Computed properties of In4GaAsSb4 (R3m)

The starting structure is that of InSb (F-43m), with 1/5 of the In replaced by Ga and 1/5 of the Sb replaced by As in one ordered arrangement.

How was it computed?
We optimised the atoms and lattice with plane-wave r2SCAN, keeping the symmetry. For comparison we relaxed it with PBEsol.

Computing times, on virtual CPUs of a shared AMD EPYC server
Method | k-points | One run
r2SCAN | 9×9×9 | 3.5 min on 2 CPUs
PBEsol | 9×9×9 | 2.6 min on 2 CPUs
HSE06 | 9×9×9 | 5.8 min on 16 CPUs
One run is the wall time to compute the 10-atom cell from scratch, at fixed geometry with those k-points, plus any analysis of its bands, orbitals and charges, which differs between methods.

For the thermal conductivity, force constants were fitted to randomly displaced supercells, with k-meshes of their own, for the phonons' Boltzmann equation with three-phonon, four-phonon and isotope scattering. The crystal is perfect, ordered and at its 0 K volume, and conduction and scattering by electrons are left out. With r2SCAN or PBEsol, half of about 90 measured crystals came within a fifth and nine in ten within a factor of 2, not counting the softest and most anharmonic, for which no value is given. Where a gap was too narrow for Born charges, long-range dipole forces are left out, which in tests changed a value by up to about 10%. A random alloy can conduct several times less than an ordered one, and tens of times less if its masses differ widely. A learned potential lacks long-range dipole forces, and is typically 10 to 25% from DFT.

Where are the atoms?
{"space_group": "R3m (No. 160, hexagonal axes)", "abc_angstrom": [4.515, 4.515, 55.392], "angles": [90, 90, 120], "sites": [["Ga", "3a", 0, 0, 0.5986], ["As", "3a", 0, 0, 0.1512], ["In", "3a", 0, 0, 0.9979], ["In", "3a", 0, 0, 0.199], ["In", "3a", 0, 0, 0.8036], ["In", "3a", 0, 0, 0.4006], ["Sb", "3a", 0, 0, 0.9467], ["Sb", "3a", 0, 0, 0.5506], ["Sb", "3a", 0, 0, 0.7523], ["Sb", "3a", 0, 0, 0.3496]]}

What is known of its stability?
At 0 K, r2SCAN finds no imaginary vibration at the zone centre.

What does the calculation predict?
Property | Method and value
Formation energy (eV/atom) | r2SCAN gives −0.247, PBEsol gives −0.087
Volume per atom (Å³) | r2SCAN gives 32.59, PBEsol gives 32.11
Mean lattice thermal conductivity at 300 K (W/(m K)) | r2SCAN gives 10.8, PBEsol gives 8.5
Bulk modulus (GPa) | PBEsol gives 46

It has no band gap in r2SCAN. It has none in HSE06 either.